Computed properties of LaScAl4 (Pmma)

LaScAl4 was built from LaAl2 (Fd-3m) by making a 2 + 2 superlattice of La and Sc (001) planes.

Method
Structure relaxed by r2SCAN in the program VASP. Relaxed separately: PBEsol (VASP) and the machine-learned potential SevenNet-0.

Computing times, on virtual CPUs of a shared Intel Xeon server
Method | k-points | One run
r2SCAN (VASP) | 6×6×4 | 3.4 min on 4 CPUs
PBEsol (VASP) | 6×6×4 | 3.1 min on 2 CPUs
SevenNet-0 | n/a | under 1 s on 1 CPU
One run is the wall time to compute the 12-atom cell from scratch, at fixed geometry with those k-points, plus any analysis of its bands, orbitals and charges, which differs between methods.

r2SCAN: This metal's shear constants change too much with the k-mesh or smearing to give. The density of states is a broadened average over interpolated bands, and can be 20% or more from the value at the Fermi level itself.

Structure
data_LaScAl4
_symmetry_space_group_name_H-M 'Pmma'
_symmetry_Int_Tables_number 51
_cell_length_a 5.489
_cell_length_b 5.601
_cell_length_c 7.878
_cell_angle_alpha 90
_cell_angle_beta 90
_cell_angle_gamma 90
loop_
_atom_site_label
_atom_site_fract_x
_atom_site_fract_y
_atom_site_fract_z
Al1 0 0 0
Al2 0 0.5 0.5
Al3 0.25 0.2596 0.236
Sc1 0.75 0.5 0.1182
La1 0.25 0 0.6232

Properties
Formation energy (eV/atom): r2SCAN gives −0.502, PBEsol gives −0.464, SevenNet-0 gives −0.492
Volume per atom (Å³): r2SCAN gives 20.18, PBEsol gives 19.84, SevenNet-0 gives 20.45
Bulk modulus (GPa): r2SCAN gives 79, PBEsol gives 79, SevenNet-0 gives 77
Density of states within 0.4 eV of E_F (states/eV per atom): r2SCAN gives 0.51, PBEsol gives 0.57

It has no band gap in r2SCAN, and the states at the Fermi level are mainly Sc d and La d.

Stability
At 0 K, SevenNet-0 finds no imaginary vibration in a supercell of 48 atoms.